Relaxed structures: AuAg6

Films of AuAg6 with (11-20) faces were cut to different thicknesses. Each has the bulk's composition, and bare surfaces. Indices refer to the conventional cell of the ordered crystal (R-3). On the cubic axes of the simpler crystal in which Ag and Au aren't told apart, (11-20) is of the type {321}. The in-plane lattice was held at the bulk's, and all atoms relaxed.

The (11-20) surface of AuAg6 (R-3), 3.8 Å film, relaxed in PBEsol (VASP):
7
Lattice="4.9678 -0.0002 0 -1.6616 6.192 0 0 0 16.2449" pbc="T T F"
Ag 0.011 3.908 6.639
Ag 2.477 2.602 7.023
Ag 0.037 1.296 7.647
Au 2.484 0 8.122
Ag 3.269 4.896 8.598
Ag 0.829 3.59 9.222
Ag 3.295 2.284 9.606

The (11-20) surface of AuAg6 (R-3), 7.6 Å film, relaxed in PBEsol (VASP):
14
Lattice="4.9678 -0.0002 0 -1.6616 6.192 0 0 0 20.04" pbc="T T F"
Ag 0.036 3.973 6.67
Ag 2.505 2.642 7.105
Ag 0.01 1.323 7.558
Au 2.487 0.031 8.093
Ag 3.281 4.912 8.619
Ag 0.825 3.558 9.238
Ag 3.32 2.219 9.754
Ag 0.817 0.877 10.286
Ag 1.65 5.73 10.802
Ag -0.806 4.376 11.421
Au 1.65 3.065 11.947
Ag 4.127 1.773 12.482
Ag 1.632 0.454 12.935
Ag 2.439 5.315 13.37

The (11-20) surface of AuAg6 (R-3), 11.4 Å film, relaxed in PBEsol (VASP):
21
Lattice="4.9678 -0.0002 0 -1.6616 6.192 0 0 0 23.8352" pbc="T T F"
Ag 0.025 3.957 6.669
Ag 2.494 2.65 7.101
Ag 0.003 1.329 7.577
Au 2.474 0.029 8.103
Ag 3.267 4.922 8.608
Ag 0.824 3.565 9.243
Ag 3.315 2.22 9.757
Ag 0.827 0.882 10.296
Ag 1.659 5.752 10.84
Ag -0.843 4.428 11.372
Au 1.653 3.096 11.918
Ag 4.15 1.764 12.463
Ag 1.648 0.44 12.995
Ag 2.479 5.31 13.539
Ag -0.008 3.972 14.078
Ag 2.482 2.627 14.592
Ag 0.039 1.27 15.227
Au 0.832 6.163 15.732
Ag 3.303 4.863 16.258
Ag 0.812 3.542 16.734
Ag 3.282 2.235 17.166
